Relaxed structures from a DFT study of InGaZnO4 (R3m) with Ta on 11.1% of the In sites (1.4×10²¹ cm⁻³); crystal with Ga and Zn in separate layers, periodic array of neutral dopants, at the undoped r2SCAN lattice

They can include metastable forms, forms that only their symmetry keeps from distorting, and reference structures, such as a clean host or a free molecule. Many lattices were held, and may come from another functional.

A doped cell (9 Ga, 8 In, 36 O, 1 Ta and 9 Zn atoms), relaxed in r2SCAN on the undoped crystal's lattice:
63
Lattice="-4.966 8.6013 0 9.932 0 0 4.966 -0.9557 -8.5883" pbc="T T T"
Zn 4.978 -0.947 -8.583
Zn 8.263 -0.948 -8.582
Zn 1.655 4.793 -8.542
O 11.587 0.977 -8.065
O 4.939 6.686 -8.083
O 8.302 6.686 -8.082
O 4.967 0.948 -8.028
O 8.275 0.949 -8.028
O 3.318 3.824 -8.045
O 6.621 3.829 -8.037
O 9.924 3.824 -8.045
O 1.654 6.714 -8.011
O 6.621 7.642 -6.203
Ga 11.587 0.944 -6.11
Ga 4.96 0.955 -6.053
Ga 8.282 0.955 -6.054
Ga 3.309 3.827 -6.073
Ga 6.621 3.834 -6.061
Ga 9.933 3.827 -6.073
O 1.655 4.781 -6.118
Ga 1.655 6.69 -6.055
Ga 4.977 6.697 -6.113
Ga 8.266 6.696 -6.113
O 3.292 1.904 -6.042
O 6.621 1.914 -6.042
O 9.95 1.904 -6.042
O 4.964 4.805 -6.043
O 8.278 4.805 -6.043
O -0.023 7.636 -6.029
O 3.333 7.635 -6.03
O 11.586 0.775 -4.098
O 4.942 0.944 -4.078
O 8.299 0.944 -4.078
O 0.015 3.834 -4.122
O 3.294 3.834 -4.122
O 6.62 3.853 -4.08
O 1.654 6.677 -4.114
O 5.127 6.782 -4.091
O 8.115 6.782 -4.091
In 3.313 1.934 -3.061
In 9.929 1.934 -3.061
In 4.953 4.764 -3.056
In 8.288 4.764 -3.055
In 0.017 7.646 -3.054
In 3.292 7.646 -3.055
In 6.621 1.915 -3.015
In 1.655 4.778 -3.023
Ta 6.62 7.642 -3
O 3.15 -0.083 -1.995
O 10.09 -0.084 -1.995
O 6.621 -0.004 -1.977
O 1.655 2.829 -1.995
O 4.955 2.871 -1.979
O 8.286 2.871 -1.979
O -0.036 5.756 -2.013
O 3.344 5.757 -2.013
O 6.62 5.927 -1.974
Zn 6.621 0.004 -0.011
Zn -1.647 2.871 -0.017
Zn 1.655 2.868 -0.009
Zn 4.957 2.871 -0.017
Zn 0 5.729 -0.038
Zn 3.309 5.729 -0.038
